Relaxed structures: Bi

The outermost plane of Bi on both faces of a (0001) film of Bi was replaced by In, Sn or Sb. The film has 4 atoms in its cell. They relaxed, at the in-plane lattice that an earlier step gave it.

A (0001) film of Bi, about 8 Å thick, relaxed in PBEsol (Quantum ESPRESSO):
4
Lattice="4.5264 0 0 -2.2632 3.9199 0 0 0 18.5073" pbc="T T F"
Bi 2.263 1.307 6.473
Bi 0 0 8.076
Bi 0 2.613 10.431
Bi 2.263 1.307 12.035

A (0001) film of Bi, about 8 Å thick, with In for the outermost Bi, relaxed in PBEsol (Quantum ESPRESSO):
4
Lattice="4.5264 0 0 -2.2632 3.9199 0 0 0 18.5615" pbc="T T F"
In 2.263 1.307 6.81
Bi 0 0 8.154
Bi 0 2.613 10.408
In 2.263 1.307 11.751

A (0001) film of Bi, about 8 Å thick, with Sn for the outermost Bi, relaxed in PBEsol (Quantum ESPRESSO):
4
Lattice="4.5264 0 0 -2.2632 3.9199 0 0 0 18.5615" pbc="T T F"
Sn 2.263 1.307 6.647
Bi 0 0 8.036
Bi 0 2.613 10.526
Sn 2.263 1.307 11.915

A (0001) film of Bi, about 8 Å thick, with Sb for the outermost Bi, relaxed in PBEsol (Quantum ESPRESSO):
4
Lattice="4.5264 0 0 -2.2632 3.9199 0 0 0 18.5615" pbc="T T F"
Sb 2.263 1.307 6.57
Bi 0 0 8.087
Bi 0 2.613 10.475
Sb 2.263 1.307 11.992
